Relaxed structures: CoNi4Si10

One point defect at a time was put into CoNi4Si10: Co-on-Si antisite (site 1 of 5); Co-on-Si antisite (site 3 of 5); Ni vacancy (site 2 of 2). The perfect cell has 45 atoms. Its lattice was held, and the atoms relaxed.

CoNi4Si10 (C2/m), relaxed in r2SCAN:
{"group": "C2/m", "cell": {"a": 6.565, "b": 3.79, "c": 15.62, "beta": 98.05}, "sites": [["Co", "2a", 0, 0, 0], ["Ni", "4i", 0.0998, 0.5, 0.7994], ["Ni", "4i", 0.2, 0, 0.6], ["Si", "4i", 0.0489, 0, 0.1461], ["Si", "4i", 0.05, 0.5, 0.6507], ["Si", "4i", 0.1496, 0, 0.4497], ["Si", "4i", 0.1511, 0.5, 0.9529], ["Si", "4i", 0.2492, 0.5, 0.2483]]}

CoNi4Si10 (C2/m), relaxed in PBEsol:
{"group": "C2/m", "cell": {"a": 6.572, "b": 3.794, "c": 15.632, "beta": 98.06}, "sites": [["Co", "2a", 0, 0, 0], ["Ni", "4i", 0.1, 0.5, 0.7998], ["Ni", "4i", 0.2001, 0, 0.6002], ["Si", "4i", 0.0489, 0, 0.1462], ["Si", "4i", 0.05, 0.5, 0.6507], ["Si", "4i", 0.1496, 0, 0.4496], ["Si", "4i", 0.1512, 0.5, 0.9531], ["Si", "4i", 0.249, 0.5, 0.2482]]}

A neutral Co-on-Si antisite (site 1 of 5) in CoNi4Si10 (C2/m), 45-atom cell, relaxed in r2SCAN:
45
Lattice="-5.6854 -3.2824 0 -5.6854 3.2824 0 1.8951 -1.0941 -15.4657" pbc="T T T"
Si -3.79 -2.188 -14.705
Si -5.683 1.093 -14.748
Si -1.895 1.094 -14.705
Si -9.45 -1.079 -13.187
Si -5.686 -1.124 -13.187
Si -1.919 -1.08 -13.185
Ni -5.684 1.093 -12.492
Ni -3.79 -2.188 -12.341
Ni -1.896 1.094 -12.341
Si 0 -0.115 -11.522
Si -7.481 0.058 -11.522
Si -3.889 0.057 -11.519
Si -3.792 -2.186 -10.06
Si -1.897 1.095 -10.06
Co -5.688 1.096 -10.012
Ni -5.687 -3.112 -9.227
Ni -7.729 -0.084 -9.227
Ni -3.647 -0.083 -9.223
Si -1.747 -1.179 -8.612
Si -5.687 -0.921 -8.613
Si -3.942 2.103 -8.613
Si -5.686 -3.244 -6.967
Si -7.614 -0.019 -6.967
Si -3.758 -0.019 -6.966
Ni -5.686 -1.064 -6.184
Ni -1.869 -1.109 -6.188
Ni -3.817 2.174 -6.184
Si -3.79 -2.188 -5.441
Si -5.686 1.095 -5.405
Si -1.895 1.093 -5.441
Si -5.685 -1.085 -3.852
Si -1.885 -1.1 -3.855
Si -3.798 2.183 -3.852
Ni -3.788 -2.187 -3.125
Ni -5.685 1.094 -3.09
Ni -1.895 1.092 -3.125
Si -5.683 -3.28 -2.271
Si -7.581 -0.004 -2.271
Si -3.789 -0.001 -2.269
Si -3.786 -2.188 -0.731
Si -5.687 1.095 -0.719
Si -1.894 1.09 -0.731
Co -5.677 -3.276 -0.016
Co -7.582 -0.01 -0.016
Co -3.793 0.002 -0.014

A neutral Co-on-Si antisite (site 1 of 5) in CoNi4Si10 (C2/m), 45-atom cell, relaxed in PBEsol:
45
Lattice="-5.6912 -3.2858 0 -5.6912 3.2858 0 1.8971 -1.0953 -15.4778" pbc="T T T"
Si -5.689 1.094 -14.761
Si -3.794 -2.19 -14.714
Si -1.897 1.095 -14.714
Si -9.457 -1.078 -13.194
Si -5.692 -1.129 -13.194
Si -1.925 -1.079 -13.192
Ni -5.69 1.095 -12.509
Ni -3.794 -2.19 -12.347
Ni -1.898 1.095 -12.347
Si 0 -0.128 -11.519
Si -7.478 0.064 -11.519
Si -3.904 0.064 -11.517
Si -3.797 -2.188 -10.068
Si -1.9 1.096 -10.068
Co -5.693 1.096 -10.019
Ni -5.695 -3.099 -9.231
Ni -7.752 -0.09 -9.231
Ni -3.638 -0.09 -9.228
Si -1.731 -1.191 -8.627
Si -5.694 -0.899 -8.628
Si -3.966 2.095 -8.628
Si -5.691 -3.242 -6.974
Si -7.626 -0.022 -6.974
Si -3.756 -0.022 -6.973
Ni -5.691 -1.061 -6.192
Ni -1.866 -1.113 -6.197
Ni -3.824 2.173 -6.192
Si -3.793 -2.19 -5.447
Si -5.692 1.095 -5.411
Si -1.897 1.094 -5.447
Si -5.691 -1.085 -3.857
Si -1.886 -1.102 -3.861
Si -3.802 2.185 -3.857
Ni -3.791 -2.19 -3.129
Ni -5.691 1.095 -3.091
Ni -1.896 1.092 -3.129
Si -5.688 -3.283 -2.273
Si -7.589 -0.004 -2.273
Si -3.792 -0.001 -2.272
Si -3.79 -2.19 -0.732
Si -5.693 1.096 -0.718
Si -1.895 1.091 -0.732
Co -5.682 -3.279 -0.015
Co -7.59 -0.011 -0.015
Co -3.797 0.002 -0.014

A neutral Co-on-Si antisite (site 3 of 5) in CoNi4Si10 (C2/m), 45-atom cell, spin-polarized, relaxed in r2SCAN:
45
Lattice="-5.6854 -3.2824 0 -5.6854 3.2824 0 1.8951 -1.0941 -15.4657" pbc="T T T"
Co -5.685 -1.095 -15.46
Co -1.894 -1.094 -15.46
Si -3.791 -2.228 -14.678
Si -5.652 1.114 -14.678
Si -1.928 1.113 -14.679
Si -5.688 -1.094 -13.193
Si -1.897 -1.092 -13.193
Co -3.794 2.19 -13.164
Ni -3.793 -2.051 -12.329
Ni -5.806 1.028 -12.329
Ni -1.783 1.029 -12.33
Si -7.691 -0.061 -11.691
Si 0.105 -0.061 -11.692
Si -3.793 0.126 -11.691
Si -3.79 -2.156 -10.076
Si -5.713 1.078 -10.076
Si -1.867 1.078 -10.077
Ni -7.602 -0.013 -9.273
Ni -3.79 0.025 -9.273
Ni 0.022 -0.013 -9.277
Si -5.685 -1.095 -8.54
Si -1.894 -1.094 -8.54
Si -3.791 2.188 -8.51
Si -7.587 -0.005 -6.962
Si -3.789 0.009 -6.962
Si 0.009 -0.005 -6.965
Ni -5.684 -1.097 -6.204
Ni -1.892 -1.094 -6.204
Ni -3.791 2.188 -6.17
Si -3.788 -2.186 -5.408
Si -5.686 1.091 -5.408
Si -1.892 1.093 -5.408
Si -5.684 -1.098 -3.842
Si -1.891 -1.093 -3.842
Si -3.792 2.189 -3.827
Ni -3.784 -2.183 -3.114
Ni -5.687 1.086 -3.114
Ni -1.895 1.094 -3.114
Si 0.003 -0.002 -2.271
Si -7.581 -0.001 -2.245
Si -3.789 0.001 -2.245
Si -3.778 -2.181 -0.711
Si -5.686 1.08 -0.711
Si -1.905 1.1 -0.711
Co 0.001 -0.001 -0.063

A neutral Co-on-Si antisite (site 3 of 5) in CoNi4Si10 (C2/m), 45-atom cell, spin-polarized, relaxed in PBEsol:
45
Lattice="-5.6912 -3.2858 0 -5.6912 3.2858 0 1.8971 -1.0953 -15.4778" pbc="T T T"
Co -5.691 -1.096 -15.462
Co -1.896 -1.095 -15.462
Si -3.794 -2.263 -14.66
Si -5.628 1.131 -14.66
Si -1.958 1.131 -14.659
Si -5.694 -1.095 -13.205
Si -1.899 -1.093 -13.205
Co -3.797 2.192 -13.129
Ni -3.797 -2.035 -12.34
Ni -5.827 1.02 -12.34
Ni -1.768 1.021 -12.339
Si -7.727 -0.077 -11.724
Si 0.134 -0.077 -11.725
Si -3.797 0.159 -11.724
Si -3.795 -2.15 -10.084
Si -5.726 1.076 -10.084
Si -1.864 1.076 -10.084
Ni -7.616 -0.015 -9.29
Ni -3.795 0.031 -9.29
Ni 0.027 -0.015 -9.296
Si -5.692 -1.096 -8.553
Si -1.897 -1.094 -8.553
Si -3.795 2.191 -8.52
Si -7.597 -0.005 -6.974
Si -3.794 0.01 -6.974
Si 0.009 -0.005 -6.979
Ni -5.691 -1.098 -6.214
Ni -1.895 -1.094 -6.214
Ni -3.796 2.191 -6.177
Si -3.792 -2.187 -5.414
Si -5.693 1.092 -5.414
Si -1.896 1.094 -5.413
Si -5.689 -1.1 -3.849
Si -1.892 -1.094 -3.849
Si -3.796 2.192 -3.832
Ni -3.786 -2.184 -3.114
Ni -5.692 1.085 -3.114
Ni -1.898 1.096 -3.113
Si 0.003 -0.002 -2.269
Si -7.588 -0.002 -2.242
Si -3.793 0.001 -2.242
Si -3.776 -2.18 -0.711
Si -5.691 1.075 -0.711
Si -1.912 1.104 -0.711
Co 0.002 -0.001 -0.068

A neutral Ni vacancy (site 2 of 2) in CoNi4Si10 (C2/m), 45-atom cell, relaxed in r2SCAN:
44
Lattice="-5.6854 -3.2824 0 -5.6854 3.2824 0 1.8951 -1.0941 -15.4657" pbc="T T T"
Co -5.685 -1.072 -15.433
Co -1.877 -1.105 -15.432
Co -3.809 2.177 -15.433
Si -3.791 -2.188 -14.714
Si -5.686 1.095 -14.71
Si -1.896 1.095 -14.714
Si -1.825 -1.135 -13.153
Si -5.685 -1.015 -13.156
Si -3.859 2.148 -13.156
Ni -7.581 -2.186 -12.356
Ni -3.792 -2.189 -12.356
Si -0.002 -0.13 -11.68
Si -7.469 0.067 -11.68
Si -3.905 0.066 -11.681
Si -5.684 1.093 -10.197
Si -3.79 -2.189 -10.064
Si -1.894 1.094 -10.064
Ni -7.555 0.016 -9.305
Ni -3.815 0.014 -9.306
Ni -0.001 -0.029 -9.305
Si -9.468 -1.089 -8.534
Si -5.686 -1.103 -8.534
Si -1.905 -1.089 -8.53
Si -7.569 0.005 -6.976
Si -3.798 0.005 -6.976
Si 0.001 -0.012 -6.976
Ni -9.467 -1.09 -6.2
Ni -5.685 -1.103 -6.2
Ni -1.903 -1.09 -6.191
Si -7.581 -2.185 -5.391
Si -3.793 -2.189 -5.391
Si -5.683 1.093 -5.404
Si -9.471 -1.093 -3.843
Si -5.684 -1.099 -3.843
Si -1.897 -1.093 -3.834
Ni -7.58 -2.182 -3.082
Ni -3.796 -2.192 -3.082
Ni -5.679 1.091 -3.095
Si -7.58 0.009 -2.235
Si -3.784 -0.003 -2.234
Si -0.008 -0.004 -2.235
Si -7.58 -2.176 -0.708
Si -3.801 -2.195 -0.708
Si -5.674 1.087 -0.712

A neutral Ni vacancy (site 2 of 2) in CoNi4Si10 (C2/m), 45-atom cell, relaxed in PBEsol:
44
Lattice="-5.6912 -3.2858 0 -5.6912 3.2858 0 1.8971 -1.0953 -15.4778" pbc="T T T"
Co -5.691 -1.073 -15.442
Co -1.879 -1.106 -15.442
Co -3.813 2.179 -15.442
Si -3.794 -2.19 -14.727
Si -5.692 1.096 -14.708
Si -1.898 1.095 -14.727
Si -1.825 -1.137 -13.161
Si -5.692 -1.011 -13.162
Si -3.867 2.149 -13.162
Ni -3.796 -2.19 -12.372
Ni -1.898 1.097 -12.372
Si -0.002 -0.129 -11.693
Si -7.478 0.067 -11.693
Si -3.909 0.066 -11.694
Si -5.69 1.095 -10.209
Si -3.793 -2.191 -10.075
Si -1.897 1.095 -10.075
Ni -7.563 0.015 -9.318
Ni -3.82 0.015 -9.318
Ni 0 -0.03 -9.318
Si -9.477 -1.09 -8.543
Si -5.692 -1.105 -8.543
Si -1.907 -1.09 -8.54
Si -7.578 0.005 -6.984
Si -3.802 0.005 -6.983
Si 0.001 -0.012 -6.984
Ni -9.476 -1.091 -6.203
Ni -5.691 -1.105 -6.203
Ni -1.904 -1.091 -6.196
Si -7.588 -2.188 -5.396
Si -3.796 -2.192 -5.396
Si -5.689 1.094 -5.409
Si -9.481 -1.094 -3.845
Si -5.69 -1.1 -3.845
Si -1.899 -1.094 -3.837
Ni -7.588 -2.184 -3.079
Ni -3.8 -2.195 -3.079
Ni -5.684 1.091 -3.091
Si -7.587 0.008 -2.236
Si -3.788 -0.004 -2.235
Si -0.006 -0.005 -2.236
Si -7.588 -2.177 -0.703
Si -3.806 -2.197 -0.703
Si -5.68 1.089 -0.707
